Relaxed structures: Na4FeO3

A uniaxial stress strained Na4FeO3 along [001]. Positive strain is tensile. The atoms and the rest of the lattice relaxed, so that the only stress is the imposed one.

Na4FeO3 (Cc), spin-polarized, relaxed in r2SCAN (VASP):
{"group": "Cc", "cell": {"a": 10.838, "b": 5.757, "c": 8.189, "beta": 113.97}, "sites": [["Fe", "4a", 0.4802, 0.1485, 0.2458], ["Na", "4a", 0.1114, 0.1656, 0.4487], ["Na", "4a", 0.2068, 0.3392, 0.1309], ["Na", "4a", 0.3074, 0.2085, 0.8489], ["Na", "4a", 0.383, 0.3444, 0.5311], ["O", "4a", 0.1499, 0.4893, 0.8442], ["O", "4a", 0.3161, 0.0013, 0.6085], ["O", "4a", 0.4359, 0.4468, 0.2935]]}

Na4FeO3 (Cc), spin-polarized, relaxed in PBEsol (Quantum ESPRESSO):
{"group": "Cc", "cell": {"a": 10.879, "b": 5.768, "c": 8.297, "beta": 114.4}, "sites": [["Fe", "4a", 0.4803, 0.149, 0.2451], ["Na", "4a", 0.1099, 0.1666, 0.4491], ["Na", "4a", 0.2051, 0.3404, 0.1291], ["Na", "4a", 0.3071, 0.2042, 0.8502], ["Na", "4a", 0.3875, 0.3417, 0.5336], ["O", "4a", 0.1477, 0.4883, 0.841], ["O", "4a", 0.3175, 0.0004, 0.6108], ["O", "4a", 0.4355, 0.4425, 0.2926]]}

Na4FeO3 (Cc), -1% uniaxial strain along [001], spin-polarized, relaxed in r2SCAN (VASP):
{"group": "Cc", "cell": {"a": 10.837, "b": 5.771, "c": 8.109, "beta": 113.74}, "sites": [["Fe", "4a", 0.4803, 0.1476, 0.2456], ["Na", "4a", 0.1111, 0.1661, 0.4498], ["Na", "4a", 0.2071, 0.3371, 0.1309], ["Na", "4a", 0.3075, 0.2093, 0.8494], ["Na", "4a", 0.3824, 0.3436, 0.5305], ["O", "4a", 0.1497, 0.4894, 0.8438], ["O", "4a", 0.316, 0.0016, 0.6087], ["O", "4a", 0.4366, 0.4463, 0.2929]]}

Na4FeO3 (Cc), -1% uniaxial strain along [001], spin-polarized, relaxed in PBEsol (Quantum ESPRESSO):
{"group": "Cc", "cell": {"a": 10.873, "b": 5.784, "c": 8.214, "beta": 114.09}, "sites": [["Fe", "4a", 0.4803, 0.1486, 0.2448], ["Na", "4a", 0.1096, 0.1667, 0.4501], ["Na", "4a", 0.2054, 0.3396, 0.1292], ["Na", "4a", 0.307, 0.2055, 0.8505], ["Na", "4a", 0.3876, 0.34, 0.5333], ["O", "4a", 0.1473, 0.4885, 0.8408], ["O", "4a", 0.3173, 0.0001, 0.6112], ["O", "4a", 0.4361, 0.4424, 0.2915]]}

Na4FeO3 (Cc), +1% uniaxial strain along [001], spin-polarized, relaxed in r2SCAN (VASP):
{"group": "Cc", "cell": {"a": 10.844, "b": 5.74, "c": 8.273, "beta": 114.23}, "sites": [["Fe", "4a", 0.4802, 0.149, 0.2458], ["Na", "4a", 0.1116, 0.1645, 0.4487], ["Na", "4a", 0.2063, 0.3398, 0.1301], ["Na", "4a", 0.3079, 0.2089, 0.8484], ["Na", "4a", 0.3831, 0.3466, 0.532], ["O", "4a", 0.15, 0.4897, 0.8441], ["O", "4a", 0.3163, 0.0014, 0.6077], ["O", "4a", 0.4352, 0.4468, 0.2947]]}

Na4FeO3 (Cc), +1% uniaxial strain along [001], spin-polarized, relaxed in PBEsol (Quantum ESPRESSO):
{"group": "Cc", "cell": {"a": 10.887, "b": 5.752, "c": 8.38, "beta": 114.67}, "sites": [["Fe", "4a", 0.4804, 0.1497, 0.2455], ["Na", "4a", 0.1103, 0.1659, 0.4479], ["Na", "4a", 0.2048, 0.3413, 0.129], ["Na", "4a", 0.3074, 0.2035, 0.8499], ["Na", "4a", 0.3873, 0.3432, 0.5338], ["O", "4a", 0.148, 0.4881, 0.8415], ["O", "4a", 0.3177, 0.0004, 0.6105], ["O", "4a", 0.4348, 0.4428, 0.2935]]}

Na4FeO3 (Cc), +2% uniaxial strain along [001], spin-polarized, relaxed in r2SCAN (VASP):
{"group": "Cc", "cell": {"a": 10.846, "b": 5.724, "c": 8.355, "beta": 114.38}, "sites": [["Fe", "4a", 0.4799, 0.1498, 0.2463], ["Na", "4a", 0.1122, 0.1633, 0.4466], ["Na", "4a", 0.2063, 0.3424, 0.1307], ["Na", "4a", 0.3078, 0.2077, 0.8481], ["Na", "4a", 0.384, 0.347, 0.5323], ["O", "4a", 0.1499, 0.4892, 0.8448], ["O", "4a", 0.3163, 0.001, 0.6078], ["O", "4a", 0.4342, 0.4477, 0.2951]]}

Na4FeO3 (Cc), +2% uniaxial strain along [001], spin-polarized, relaxed in PBEsol (Quantum ESPRESSO):
{"group": "Cc", "cell": {"a": 10.895, "b": 5.736, "c": 8.463, "beta": 114.98}, "sites": [["Fe", "4a", 0.4805, 0.1502, 0.2459], ["Na", "4a", 0.1106, 0.1654, 0.4468], ["Na", "4a", 0.2045, 0.3419, 0.1289], ["Na", "4a", 0.3075, 0.2026, 0.8495], ["Na", "4a", 0.3871, 0.3448, 0.534], ["O", "4a", 0.1484, 0.488, 0.8418], ["O", "4a", 0.3179, 0.0006, 0.6102], ["O", "4a", 0.4342, 0.4428, 0.2945]]}

Na4FeO3 (Cc), +2% uniaxial strain along [001], other dimensions held, spin-polarized, relaxed in r2SCAN (VASP):
{"group": "Cc", "cell": {"a": 10.879, "b": 5.756, "c": 8.355, "beta": 114.45}, "sites": [["Fe", "4a", 0.4798, 0.1491, 0.2464], ["Na", "4a", 0.1118, 0.1631, 0.4458], ["Na", "4a", 0.2068, 0.3422, 0.1308], ["Na", "4a", 0.3076, 0.208, 0.8482], ["Na", "4a", 0.384, 0.3466, 0.5327], ["O", "4a", 0.1495, 0.4894, 0.8444], ["O", "4a", 0.3165, 0.0014, 0.6082], ["O", "4a", 0.4346, 0.446, 0.2951]]}

Na4FeO3 (Cc), +2% uniaxial strain along [001], other dimensions held, spin-polarized, relaxed in PBEsol (Quantum ESPRESSO):
{"group": "Cc", "cell": {"a": 10.917, "b": 5.768, "c": 8.463, "beta": 114.82}, "sites": [["Fe", "4a", 0.4803, 0.1495, 0.2458], ["Na", "4a", 0.1105, 0.1648, 0.4463], ["Na", "4a", 0.205, 0.3424, 0.1291], ["Na", "4a", 0.307, 0.2027, 0.8497], ["Na", "4a", 0.3874, 0.344, 0.5342], ["O", "4a", 0.1477, 0.4881, 0.8417], ["O", "4a", 0.3181, 0.0007, 0.6107], ["O", "4a", 0.4347, 0.4415, 0.294]]}
